Crystal record: PtCuAl2 (P-3m1)

PtCuAl2 was built from AuCuAl2 (P-3m1; itself made from SnCu by substitution) by replacing Au by Pt.

How was it computed?
VASP relaxed the cell in PBEsol, with PBE PAW potentials (Al, Cu, Pt), a 500 eV cutoff, Gaussian smearing of 0.1 eV. A copy was also relaxed with the machine-learned potential PET-OMAD-S and AM05 (Quantum ESPRESSO).

Computing times, on virtual CPUs of a shared server
Method | k-points | One run
PBEsol (VASP) | 11×11×7 | not given
AM05 (Quantum ESPRESSO) | 11×11×7 | 2.3 min on 1 CPU
r2SCAN (GPAW) | 11×11×7 | not given
PET-OMAD-S | n/a | under 1 s on 1 CPU
One run is the wall time to compute the 4-atom cell from scratch, at fixed geometry with those k-points, plus any analysis of its bands, orbitals and charges, which differs between methods.

A machine-learned potential finds that this structure, once disturbed, distorts and gains at least 55 meV per atom. The density of states is a broadened average over interpolated bands, and can be 20% or more from the value at the Fermi level itself. The Fermi velocity is from interpolated bands, which at times puts it 10 to 20% too low.

Where are the atoms?
The crystal is trigonal (P-3m1). Its primitive cell in fractional coordinates:
a, b, c = 3.799, 3.799, 5.092 Å; α, β, γ = 90°, 90°, 120°
Al 0.3333 0.6667 0.2491
Al 0.6667 0.3333 0.7509
Cu 0 0 0.5
Pt 0 0 0

What does the calculation predict?
Property | PBEsol | PET-OMAD-S | AM05
Formation energy (eV/atom) | −0.460 | −0.454 | −0.413
Volume per atom (Å³) | 15.91 | 15.95 | 15.79
Density of states at E_F (states/eV per atom) | 0.40 | n/a | 0.40
Highest phonon at Γ (cm⁻¹) | 275 | 269 | n/a
Mean Fermi velocity (10⁵ m/s) | 8.5 | n/a | 8.6

It has no band gap in PBEsol.

What is known of its stability?
At 0 K, PBEsol finds no imaginary vibration at the zone centre, though PET-OMAD-S finds it unstable against strain.